Computed properties of Al3GaTe2SeS (Cm)

This crystal was built from In3GaTe2Se2 (Cm; itself made from InSe by substitution) by replacing 50% of the Se by S in an ordered pattern, then replacing In by Al.

Method
We optimised the atoms and lattice with plane-wave r2SCAN+D3(BJ) in our DFT code, keeping the symmetry. For comparison we relaxed it with the hybrid HSE06+D3(BJ) (our DFT code) and rVV10 (our DFT code).

Computing times, on virtual CPUs of a shared AMD EPYC server
Method | k-points | One run
r2SCAN+D3(BJ) (our DFT code) | 6×4×6 | 1.7 min on 1 CPU
rVV10 (our DFT code) | 6×4×6 | 98 s on 1 CPU
OFR2 (VASP) | 6×4×6 | not given
LAK (VASP) | 6×4×6 | not given
HISS (our DFT code) | 3×2×3 | 54 s on 1 CPU
HSE06+D3(BJ) (our DFT code) | 4×3×4 | 61 s on 2 CPUs
One run is the wall time to compute the 8-atom cell from scratch, at fixed geometry with those k-points, plus any analysis of its bands, orbitals and charges, which differs between methods. Semilocal runs correct the energies, forces and stresses of HSE06+D3(BJ) (our DFT code) for a coarse k-mesh, and a single run's time leaves them out.

Spin-orbit coupling is left out of the properties listed below, though the crystal holds Te. The formation energy's elemental references include the S8 molecule. HSE06+D3(BJ) (our DFT code): In tests on layered crystals, this functional made a layer's own lattice about 1% too small, and put the layers about 3% too close. The HSE06+D3(BJ) k-mesh is coarse, which can put its gap about 0.05 eV off.

Structure
data_Al3GaTe2SeS
_symmetry_space_group_name_H-M 'Cm'
_symmetry_Int_Tables_number 8
_cell_length_a 17.271
_cell_length_b 3.876
_cell_length_c 6.681
_cell_angle_alpha 90
_cell_angle_beta 99.41
_cell_angle_gamma 90
loop_
_atom_site_label
_atom_site_fract_x
_atom_site_fract_y
_atom_site_fract_z
Ga1 0.1533 0 0.0442
S1 0.4533 0 0.808
Se1 0.7239 0 0.9218
Al1 0.0067 0 0.98
Al2 0.6596 0 0.5728
Al3 0.5101 0 0.5136
Te1 0.9322 0 0.2975
Te2 0.2339 0 0.4198

Properties
Property | r2SCAN+D3(BJ) | HSE06+D3(BJ) | rVV10
Band gap (eV) | 1.39 | 1.58 | 0.71
Formation energy (eV/atom) | −0.634 | −0.604 | −0.569
Volume per atom (Å³) | 27.58 | 26.03 | 28.33
Bulk modulus (GPa) | n/a | 32 | 27

In r2SCAN+D3(BJ) the gap is direct. The hybrid HISS in our DFT code disagrees on the band gap, giving 1.98 eV.

Stability
At 0 K, r2SCAN+D3(BJ) finds no imaginary vibration at the zone centre.